Relaxed structures: CoSi

Hydrostatic pressure was applied to CoSi. The atoms and the lattice relaxed at each pressure.

CoSi (P213), relaxed in RPBE (GPAW):
{"group": "P2_13", "cell": {"a": 4.467}, "sites": [["Co", "4a", 0.1451, 0.1451, 0.1451], ["Si", "4a", 0.1567, 0.3433, 0.6567]]}

CoSi (P213), at 4 GPa, relaxed in RPBE (GPAW):
{"group": "P2_13", "cell": {"a": 4.441}, "sites": [["Co", "4a", 0.1457, 0.1457, 0.1457], ["Si", "4a", 0.1565, 0.3435, 0.6565]]}

CoSi (P213), at 8 GPa, relaxed in RPBE (GPAW):
{"group": "P2_13", "cell": {"a": 4.416}, "sites": [["Co", "4a", 0.1462, 0.1462, 0.1462], ["Si", "4a", 0.1563, 0.3437, 0.6563]]}

CoSi (P213), at 12 GPa, relaxed in r2SCAN (VASP):
{"group": "P2_13", "cell": {"a": 4.32}, "sites": [["Co", "4a", 0.147, 0.147, 0.147], ["Si", "4a", 0.1558, 0.3442, 0.6558]]}

CoSi (P213), at 12 GPa, relaxed in RPBE (GPAW):
{"group": "P2_13", "cell": {"a": 4.393}, "sites": [["Co", "4a", 0.1467, 0.1467, 0.1467], ["Si", "4a", 0.1561, 0.3439, 0.6561]]}
